Relaxed structures: In2AlP3

In In2AlP3, one In atom in 10 was replaced by Zn, Ga or Ru. All runs used one cell of 30 atoms, in which the atoms and the lattice relaxed.

Zn substituting for In in In2AlP3 (I-4m2), 1 in 10, relaxed in PBEsol (VASP):
30
Lattice="-4.0313 -8.0541 0 8.0603 -4.0259 0 -2.0145 6.04 8.5724" pbc="T T T"
P 4.029 -10.067 1.269
P -0.007 -6.032 1.263
P 4.014 -6.047 1.279
P 0.016 -2.007 1.279
P 4.037 -2.022 1.263
In -2.016 -6.089 2.809
In 1.999 -6.075 2.817
In -2.015 -2.014 2.783
In 2.03 -1.978 2.817
In 6.045 -1.964 2.809
P -2.032 -4.037 4.287
P 2.015 -4.027 4.292
P -1.999 0.01 4.287
P 1.873 -8.05 4.372
P 2.157 -0.003 4.372
In -0.01 -4.083 5.806
In -4.088 -4.02 5.757
In 4.039 -3.97 5.806
In 0.057 -0.007 5.757
Zn 4.03 0 5.802
P 4.035 -1.887 7.231
P 4.026 1.888 7.231
P -4.039 -2 7.294
P 0.008 -2.027 7.294
P 0 2.013 7.293
Al 2.051 -2.01 8.547
Al -2.039 2.027 8.544
Al 2.04 2 8.544
Al 6.009 2.011 8.547
Al -2.015 -2.014 8.564

Ga substituting for In in In2AlP3 (I-4m2), 1 in 10, relaxed in PBEsol (VASP):
30
Lattice="-4.0366 -8.0747 0 8.0726 -4.0371 0 -2.018 6.0559 8.5575" pbc="T T T"
P -0.017 -6.04 1.247
P 4.053 -2.034 1.247
P 4.036 -10.093 1.266
P 4.015 -6.071 1.285
P 0.021 -2.004 1.285
In -2.012 -6.086 2.8
In 1.983 -6.067 2.802
In -2.018 -2.019 2.778
In 2.053 -2.007 2.802
In 6.048 -1.989 2.8
P -2.054 -4.043 4.277
P 2.018 -4.037 4.288
P -1.983 0.005 4.277
P 1.893 -8.068 4.359
P 2.143 -0.007 4.359
In -0.021 -4.08 5.775
In -4.084 -4.021 5.777
In 4.057 -3.994 5.775
In 0.047 -0.016 5.777
Ga 4.036 0 5.781
P 4.042 -1.901 7.214
P 4.031 1.901 7.214
P -4.041 -1.989 7.288
P 0.004 -2.048 7.288
P 0 2.019 7.283
Al 2.037 -2.012 8.54
Al -2.026 2.049 8.539
Al 2.026 1.989 8.539
Al 6.035 2.012 8.54
Al -2.018 -2.019 8.553

Ru substituting for In in In2AlP3 (I-4m2), 1 in 10, spin-polarized, relaxed in PBEsol (VASP):
30
Lattice="-4.003 -8.0041 0 8.0048 -4.0015 0 -2.0009 6.0028 8.6422" pbc="T T T"
P -0.017 -5.987 1.245
P 4.019 -2.016 1.245
P 4.002 -10.005 1.269
P 3.983 -6.019 1.317
P 0.019 -1.985 1.317
In -1.992 -6.054 2.814
In 1.957 -6.021 2.828
In -2.001 -2.001 2.828
In 2.046 -1.983 2.828
In 5.994 -1.949 2.814
P -2.068 -4.029 4.322
P 2.001 -4.002 4.335
P -1.934 0.026 4.322
P 1.747 -7.995 4.435
P 2.255 -0.008 4.435
In -0.034 -4.094 5.834
In -4.109 -3.98 5.826
In 4.036 -3.91 5.834
In 0.106 -0.022 5.826
Ru 4.002 0 5.855
P -4.017 -1.953 7.346
P 0.015 -2.05 7.346
P 4.012 -1.783 7.271
P 3.993 1.783 7.271
P 0 2.001 7.347
Al -2.001 -2.001 8.618
Al 2.027 -1.982 8.628
Al -2.005 2.044 8.627
Al 2.005 1.958 8.627
Al 5.978 1.983 8.628
